CrSnO4 (P213)

CrSnO4 was derived from WSnO4 (P213) by replacing W by Cr.

Method
The geometry is from r2SCAN (500 eV cutoff) under symmetry constraints. Values from the hybrid HSE06, PBEsol and the machine-learned potential CHGNet 0.3.0 follow a separate relaxation.

Computing times, on virtual CPUs of a shared Intel Xeon server
Method | k-points | One run
r2SCAN | 4×4×4 | 97 s on 1 CPU
PBEsol | 4×4×4 | 74 s on 1 CPU
r2SCAN+rVV10 | 4×4×4 | 63 s on 2 CPUs
HSE06 | 4×4×4 | 2.9 min on 6 CPUs
CHGNet 0.3.0 | n/a | under 1 s on 1 CPU
One run is the wall time to compute the 24-atom cell from scratch, at fixed geometry with those k-points, plus any analysis of its bands, orbitals and charges, which differs between methods.

The properties listed below are for a state with no moment on Cr.

Structure
Cubic, P213 (No. 198), with a = 7.030 Å
O 4a (0.192, 0.308, 0.692), 12b (0.031, 0.356, 0.284)
Sn 4a (0.337, 0.337, 0.337)
Cr 4a (0.173, 0.827, 0.327)

Cr has 4 O at 1.64 to 1.65 Å; Sn has 3 O at 2.18 Å.

Stability
At 0 K, r2SCAN finds no imaginary vibration at the zone centre.

Properties
Band gap (eV): r2SCAN gives 1.93, HSE06 gives 3.03, PBEsol gives 1.84
Formation energy (eV/atom): r2SCAN gives −1.700, HSE06 gives −1.381, PBEsol gives −1.681
Volume per atom (Å³): r2SCAN gives 14.48, HSE06 gives 15.50, PBEsol gives 14.19, CHGNet 0.3.0 gives 15.60
Bulk modulus (GPa): PBEsol gives 30, CHGNet 0.3.0 gives 27
Harmonic-mean electron mass (m_e): PBEsol gives 4.679
Harmonic-mean hole mass (m_e): r2SCAN gives 2.60, HSE06 gives 2.72, PBEsol gives 2.75
Shear modulus (GPa): PBEsol gives 20, CHGNet 0.3.0 gives 7
Debye temperature from elasticity (K): PBEsol gives 284, CHGNet 0.3.0 gives 174
Highest TO phonon at Γ (cm⁻¹): r2SCAN gives 914, PBEsol gives 910, CHGNet 0.3.0 gives 876

In r2SCAN the valence edge is mainly Sn s and O p; the conduction edge is mainly Cr d and O p.